Relaxed structures: BaGa5

In BaGa5, a fraction x of the Ga atoms was replaced by Au. Every composition used one cell of 6 atoms with 5 of these sites, and the atoms and the lattice relaxed.

BaGa5 (P6/mmm), relaxed in PBEsol (GPAW):
{"group": "P6/mmm", "cell": {"a": 4.583, "c": 7.241}, "sites": [["Ba", "1b", 0, 0, 0.5], ["Ga", "1a", 0, 0, 0], ["Ga", "4h", "1/3", "2/3", 0.1912]]}

BaGa3Au2 (P-3m1), relaxed in PBEsol (GPAW):
{"group": "P-3m1", "cell": {"a": 4.437, "c": 7.738}, "sites": [["Au", "2d", "1/3", "2/3", 0.1566], ["Ba", "1b", 0, 0, 0.5], ["Ga", "1a", 0, 0, 0], ["Ga", "2d", "1/3", "2/3", 0.7822]]}

BaGa3Au2 (P-3m1), relaxed in LDA (SIESTA):
{"group": "P-3m1", "cell": {"a": 4.379, "c": 7.65}, "sites": [["Au", "2d", "1/3", "2/3", 0.1493], ["Ba", "1b", 0, 0, 0.5], ["Ga", "1a", 0, 0, 0], ["Ga", "2d", "1/3", "2/3", 0.7736]]}

BaGa2Au3 (P-3m1), relaxed in PBEsol (GPAW):
{"group": "P-3m1", "cell": {"a": 4.483, "c": 7.579}, "sites": [["Au", "1a", 0, 0, 0], ["Au", "2d", "1/3", "2/3", 0.1939], ["Ba", "1b", 0, 0, 0.5], ["Ga", "2d", "1/3", "2/3", 0.8251]]}

BaGa2Au3 (P-3m1), relaxed in LDA (SIESTA):
{"group": "P-3m1", "cell": {"a": 4.444, "c": 7.396}, "sites": [["Au", "1a", 0, 0, 0], ["Au", "2d", "1/3", "2/3", 0.1937], ["Ba", "1b", 0, 0, 0.5], ["Ga", "2d", "1/3", "2/3", 0.8201]]}

BaGaAu4 (P6/mmm), unstable to distortion according to a learned potential, relaxed in PBEsol (GPAW):
{"group": "P6/mmm", "cell": {"a": 4.671, "c": 7.28}, "sites": [["Au", "4h", "1/3", "2/3", 0.1973], ["Ba", "1b", 0, 0, 0.5], ["Ga", "1a", 0, 0, 0]]}

BaGaAu4 (P6/mmm), unstable to distortion according to a learned potential, relaxed in LDA (SIESTA):
{"group": "P6/mmm", "cell": {"a": 4.612, "c": 7.151}, "sites": [["Au", "4h", "1/3", "2/3", 0.1971], ["Ba", "1b", 0, 0, 0.5], ["Ga", "1a", 0, 0, 0]]}

BaAu5 (P6/mmm), relaxed in PBEsol (GPAW):
{"group": "P6/mmm", "cell": {"a": 4.66, "c": 7.241}, "sites": [["Au", "1a", 0, 0, 0], ["Au", "4h", "1/3", "2/3", 0.1958], ["Ba", "1b", 0, 0, 0.5]]}

BaAu5 (P6/mmm), relaxed in LDA (SIESTA):
{"group": "P6/mmm", "cell": {"a": 4.591, "c": 7.084}, "sites": [["Au", "1a", 0, 0, 0], ["Au", "4h", "1/3", "2/3", 0.1957], ["Ba", "1b", 0, 0, 0.5]]}
